V3Re7 (P3m1)

This crystal was built from Mo3Re7 (P3m1; itself made from Re by substitution) by replacing Mo by Ta, then replacing Ta by V.

We optimised the atoms and lattice with plane-wave r2SCAN in VASP, keeping the symmetry. For comparison we relaxed it with the machine-learned potential MACE-MPA-0.

Computing times, on virtual CPUs of a shared Intel Xeon server
Method | k-points | One run
r2SCAN (VASP) | 14×14×2 | not given
r2SCAN (GPAW) | 14×14×2 | 5.8 min on 8 CPUs
MACE-MPA-0 | n/a | under 1 s on 1 CPU
One run is the wall time to compute the 10-atom cell from scratch, at fixed geometry with those k-points, plus any analysis of its bands, orbitals and charges, which differs between methods.

A machine-learned potential finds that this structure, once disturbed, distorts and gains at least 128 meV per atom. The density of states is a broadened average over interpolated bands, and can be 20% or more from the value at the Fermi level itself.

Property | r2SCAN | MACE-MPA-0
Formation energy (eV/atom) | 0.113 | 0.098
Volume per atom (Å³) | 14.46 | 14.79
Density of states at E_F (states/eV per atom) | 1.19 | n/a

It has no band gap in r2SCAN, and the states at the Fermi level are mainly V d and Re d. SCAN in the program VASP has no result, as it failed a test of convergence.

At 0 K, MACE-MPA-0 finds it unstable, with imaginary vibration at the zone centre (down to 129i cm⁻¹). In r2SCAN it is unstable against its elements.

The crystal is trigonal (P3m1). Its primitive cell in fractional coordinates:
a, b, c = 2.754, 2.754, 22.017 Å; α, β, γ = 90°, 90°, 120°
V 0.3333 0.6667 0.0542
V 0.3333 0.6667 0.2512
V 0.6667 0.3333 0.3451
Re 0.6667 0.3333 0.1542
Re 0.3333 0.6667 0.4471
Re 0.6667 0.3333 0.5456
Re 0.3333 0.6667 0.6496
Re 0.6667 0.3333 0.7486
Re 0.3333 0.6667 0.853
Re 0.6667 0.3333 0.9514